YFe2GeSi (I4mm)

This crystal was built from YMn2GeSi (I4mm) by replacing Mn by Fe.

PBEsol: plane-wave DFT (our DFT code), gave the structure
HSE06: hybrid DFT (our DFT code), relaxed for itself
PET-OMat-S: machine-learned potential, relaxed for itself

Computing times, on virtual CPUs of a shared AMD EPYC server
Method | k-points | One run
PBEsol (our DFT code) | 9×9×9 | 50 s on 1 CPU
rMS-RPBEl (VASP) | 9×9×9 | not given
r2SCAN (VASP) | 9×9×9 | not given
HSE06 (our DFT code) | 7×7×7 | 79 s on 6 CPUs
HSE12s (our DFT code) | 7×7×7 | 86 s on 6 CPUs
PET-OMat-S | n/a | under 1 s on 1 CPU
PBEsol+DMFT (w2dynamics) | 12×12×12 | not given
One run is the wall time to compute the 5-atom cell from scratch, at fixed geometry with those k-points, plus any analysis of its bands, orbitals and charges, which differs between methods. DMFT's k-points and times are for primitive cells, which can have fewer atoms, and one run covers its bands and all the iterations of its loop.

HSE06 tends to make a metal's bands too wide and its moments too large, so a GGA is often nearer to measurement. The density of states is a broadened average over interpolated bands, and can be 20% or more from the value at the Fermi level itself. The spins were started parallel, and another order may lie lower.

The crystal is tetragonal (I4mm). Its primitive cell in POSCAR format:
YFe2GeSi
1.0
0 -3.9374 0
-3.9374 0 0
1.9687 -1.9687 -4.8217
Si Fe Ge Y
1 2 1 1
Direct
0.6341 0.3659 0.7317
0.7432 0.7568 0.5136
0.2432 0.2568 0.5136
0.3689 0.6311 0.2621
0.9987 0.0013 0.0025

Property | Method and value
Formation energy (eV/atom) | PBEsol gives −0.653, PET-OMat-S gives −0.575
Spin moment per atom (μB) | PBEsol gives 0.07, HSE06 gives 0.51
Volume per atom (Å³) | PBEsol gives 14.95, PET-OMat-S gives 15.47
Bulk modulus (GPa) | PBEsol gives 147, PET-OMat-S gives 124
Density of states at E_F (states/eV per atom) | PBEsol gives 0.97, HSE06 gives 0.24
Shear modulus (GPa) | PBEsol gives 72, PET-OMat-S gives 65

It has no band gap in PBEsol, and the states at the Fermi level are mainly Fe d. It has none in HSE06 either. r2SCAN in the program VASP disagrees on the spin moment per atom, giving 1.02 μB. Dynamical mean-field theory (PBEsol+DMFT in w2dynamics; U = 6.6 eV and J = 0.82 eV on Fe d) describes the paramagnet at 600 K. Such results depend on U and J. The paramagnet is a Fermi liquid. It has a mass enhancement of 1.5 and no large unscreened d moment.

A sample of this composition has been made, with a cell that fits I4/mmm (quoted by Srpčič et al., 2017).

At 0 K, PBEsol finds no imaginary vibration at the zone centre.